Relaxed structures: K2TaNbO6

In K2TaNbO6, every K atom was replaced by Li, Na or Cs. Each began in the structure of K2TaNbO6, and the atoms and the lattice relaxed within its symmetry.

K2TaNbO6 (Pmm2), relaxed in PBEsol (VASP):
{"group": "Pmm2", "cell": {"a": 3.982, "b": 7.965, "c": 4.015}, "sites": [["K", "2h", 0.5, 0.2507, 0.5068], ["Nb", "1b", 0, 0.5, 0.9909], ["O", "1a", 0, 0, 0.5184], ["O", "1b", 0, 0.5, 0.523], ["O", "1c", 0.5, 0, 0.0178], ["O", "1d", 0.5, 0.5, 0.0221], ["O", "2g", 0, 0.2503, 0.0202], ["Ta", "1a", 0, 0, 0.0042]]}

Na2TaNbO6 (Pmm2), unstable to distortion according to a learned potential, relaxed in PBEsol (VASP):
{"group": "Pmm2", "cell": {"a": 3.933, "b": 7.866, "c": 3.986}, "sites": [["Na", "2h", 0.5, 0.2515, 0.4693], ["Nb", "1b", 0, 0.5, 0.9929], ["O", "1a", 0, 0, 0.5247], ["O", "1b", 0, 0.5, 0.5264], ["O", "1c", 0.5, 0, 0.0348], ["O", "1d", 0.5, 0.5, 0.0373], ["O", "2g", 0, 0.2505, 0.0363], ["Ta", "1a", 0, 0, 0.0031]]}

Cs2TaNbO6 (Pmm2), relaxed in PBEsol (VASP):
{"group": "Pmm2", "cell": {"a": 3.821, "b": 7.643, "c": 6.06}, "sites": [["Cs", "2h", 0.5, 0.25, 0.4291], ["Nb", "1b", 0, 0.5, 0.9413], ["O", "1a", 0, 0, 0.6431], ["O", "1b", 0, 0.5, 0.6476], ["O", "1c", 0.5, 0, 0.0239], ["O", "1d", 0.5, 0.5, 0.0259], ["O", "2g", 0, 0.2498, 0.025], ["Ta", "1a", 0, 0, 0.9403]]}
